Relaxed structures: RuTe2

Films of RuTe2 with (010) faces were cut to different thicknesses. Each has the bulk's composition, and bare surfaces. The in-plane lattice was held at the bulk's, and all atoms relaxed.

The (010) surface of RuTe2 (Pnnm), 6.4 Å film, relaxed in PBEsol (VASP):
6
Lattice="4.0161 0 0 0 5.2659 0 0 0 17.9034" pbc="T T F"
Te 0 4.049 6.48
Ru 2.008 2.672 7.48
Te 0 1.178 8.177
Te 2.008 3.811 9.726
Ru 0 0.039 10.423
Te 2.008 1.416 11.424

The (010) surface of RuTe2 (Pnnm), 9.6 Å film, relaxed in PBEsol (VASP):
9
Lattice="4.0161 0 0 0 5.2659 0 0 0 21.0946" pbc="T T F"
Te 0 4.043 6.458
Ru 2.008 2.691 7.466
Te 0 1.164 8.179
Te 2.008 3.81 9.685
Ru 0 0 10.547
Te 2.008 1.456 11.41
Te 0 4.102 12.915
Ru 2.008 2.574 13.629
Te 0 1.223 14.636

The (010) surface of RuTe2 (Pnnm), 12.8 Å film, relaxed in PBEsol (VASP):
12
Lattice="4.0161 0 0 0 5.2659 0 0 0 24.2858" pbc="T T F"
Te 0 4.059 6.471
Ru 2.008 2.692 7.46
Te 0 1.171 8.18
Te 2.008 3.802 9.689
Ru 0 5.25 10.539
Te 2.008 1.456 11.405
Te 0 4.089 12.88
Ru 2.008 2.617 13.747
Te 0 1.169 14.597
Te 2.008 3.804 16.106
Ru 0 0.059 16.825
Te 2.008 1.426 17.815

The (010) surface of RuTe2 (Pnnm), 16.0 Å film, relaxed in PBEsol (VASP):
15
Lattice="4.0161 0 0 0 5.2659 0 0 0 27.477" pbc="T T F"
Te 0 4.064 6.478
Ru 2.008 2.696 7.459
Te 0 1.176 8.18
Te 2.008 3.807 9.69
Ru 0 5.253 10.54
Te 2.008 1.457 11.405
Te 0 4.098 12.883
Ru 2.008 2.633 13.738
Te 0 1.168 14.594
Te 2.008 3.809 16.072
Ru 0 0.013 16.937
Te 2.008 1.459 17.787
Te 0 4.09 19.297
Ru 2.008 2.57 20.018
Te 0 1.202 20.999
